Relaxed structures: Ge5Si9

The amount of Bi in Ge5Si9 was varied, by putting it in place of one Ge atom (site 3 of 5) in cells of 42 and 14 atoms. In each cell the atoms and the lattice relaxed.

Ge5Si9 (R3m), relaxed in PBEsol (VASP):
{"group": "R3m", "cell": {"a": 3.896, "c": 66.73}, "sites": [["Ge", "3a", 0, 0, 0.0715], ["Ge", "3a", 0, 0, 0.1788], ["Ge", "3a", 0, 0, 0.3215], ["Ge", "3a", 0, 0, 0.4642], ["Ge", "3a", 0, 0, 0.6069], ["Si", "3a", 0, 0, 0.0355], ["Si", "3a", 0, 0, 0.2148], ["Si", "3a", 0, 0, 0.3575], ["Si", "3a", 0, 0, 0.5001], ["Si", "3a", 0, 0, 0.6427], ["Si", "3a", 0, 0, 0.7503], ["Si", "3a", 0, 0, 0.7854], ["Si", "3a", 0, 0, 0.8928], ["Si", "3a", 0, 0, 0.9281]]}

Bi substituting for Ge (site 3 of 5) in Ge5Si9 (R3m), 6.67% Bi, relaxed in PBEsol (VASP):
42
Lattice="-5.8751 -3.392 0.0091 5.8696 -3.3826 -0.0046 1.9323 1.1156 22.363" pbc="T T T"
Ge 1.952 -5.642 0.795
Ge 0.001 -2.256 0.779
Ge 3.915 -2.257 0.79
Si -0.004 -4.51 1.589
Si -1.953 -1.135 1.589
Si 1.954 -1.129 1.583
Ge -0.006 -4.507 3.985
Ge -1.951 -1.137 3.985
Ge 1.947 -1.133 3.981
Si -1.974 -3.397 4.782
Si 1.963 -3.393 4.776
Si 5.867 -3.371 4.772
Si -1.994 -3.408 7.129
Si 1.984 -3.404 7.123
Si 5.868 -3.348 7.118
Si -0.003 -2.259 7.658
Si 1.948 -5.646 7.918
Si 3.909 -2.258 7.914
Ge 1.935 -5.649 10.329
Bi -0.017 -2.267 10.339
Ge 3.9 -2.268 10.324
Si -0.022 -4.737 11.284
Si 3.711 -4.419 11.28
Si 2.126 -1.03 11.27
Ge -0.024 -4.546 13.665
Ge 3.875 -4.516 13.66
Ge 1.952 -1.13 13.654
Si -1.971 -3.395 14.462
Si 1.923 -3.391 14.458
Si -0.02 -0.025 14.458
Si -1.975 -3.398 16.807
Si 1.923 -3.393 16.801
Si -0.022 -0.024 16.801
Ge 1.929 -5.656 17.594
Ge -0.027 -2.272 17.623
Ge 3.891 -2.269 17.59
Si 1.929 -5.656 20
Si -0.028 -2.273 20.022
Si 3.891 -2.27 19.996
Si 1.935 -1.14 20.74
Si -0.029 -4.534 20.757
Si 3.884 -4.526 20.753

Bi substituting for Ge (site 3 of 5) in Ge5Si9 (R3m), 20% Bi, spin-polarized, relaxed in PBEsol (VASP):
14
Lattice="1.9613 3.3971 0 -1.9613 3.3971 0 0 -2.2648 23.2483" pbc="T T T"
Ge 0 4.53 0.743
Si 0 2.265 1.538
Ge 0 2.265 3.94
Si 0 0 4.733
Si 0 0 7.082
Si 0 4.53 7.75
Bi 0 4.53 10.758
Si 0 2.265 12.114
Ge 0 2.265 14.493
Si 0 0 15.286
Si 0 0 17.633
Ge 0 4.53 18.433
Si 0 4.53 20.841
Si 0 2.265 21.583
